Crystal record: RaSrCaFeO6 (F-43m)

RaSrCaFeO6 was derived from BaSrCaFeO6 (F-43m) by replacing Ba by Ra.

How was it computed?
Structure relaxed by r2SCAN in our DFT code. Also run on that structure: the hybrid HSE06 (our DFT code). Relaxed separately: PBEsol (our DFT code).

Computing times, on virtual CPUs of a shared Intel Xeon server
Method | k-points | One run
r2SCAN (our DFT code) | 7×7×7 | 2.9 min on 1 CPU
r2SCAN (VASP) | 7×7×7 | not given
PBEsol (our DFT code) | 7×7×7 | 2.2 min on 1 CPU
SCAN (VASP) | 7×7×7 | not given
OFR2 (VASP) | 7×7×7 | not given
HSE06 (our DFT code) | 7×7×7 | 2.1 min on 16 CPUs
One run is the wall time to compute the 10-atom cell from scratch, at fixed geometry with those k-points, plus any analysis of its bands, orbitals and charges, which differs between methods.

HSE06 tends to make a metal's bands too wide and its moments too large, so a GGA is often nearer to measurement. The density of states is a broadened average over interpolated bands, and can be 20% or more from the value at the Fermi level itself. Bulk RaSrCaFeO6 was computed with parallel spins. At its relaxed geometry under PBEsol, the lower of two antiparallel starts ends about 25 meV per magnetic atom higher, and no other order was tried.

What does the calculation predict?
Property | Method and value
Formation energy (eV/atom) | r2SCAN gives −2.323, PBEsol gives −2.184
Spin moment per atom (μB) | r2SCAN gives 0.40, HSE06 gives 0.40, PBEsol gives 0.40
Volume per atom (Å³) | r2SCAN gives 13.79, PBEsol gives 13.50
Bulk modulus (GPa) | PBEsol gives 120
Density of states at E_F (states/eV per atom) | r2SCAN gives 0.41, HSE06 gives 0.30, PBEsol gives 0.46
Shear modulus (GPa) | PBEsol gives 43

It has no band gap in r2SCAN, and the states at the Fermi level are mainly O p. It has none in HSE06 either.

What is known of its stability?
At 0 K, PBEsol finds it unstable, with imaginary vibration at the zone centre (down to 48i cm⁻¹).

Where are the atoms?
{"space_group": "F-43m (No. 216)", "abc_angstrom": [8.202, 8.202, 8.202], "angles": [90, 90, 90], "sites": [["O", "24g", 0.0256, 0.25, 0.75], ["Ca", "4c", 0.25, 0.25, 0.25], ["Fe", "4d", 0.25, 0.25, 0.75], ["Sr", "4b", 0, 0, 0.5], ["Ra", "4a", 0, 0, 0]]}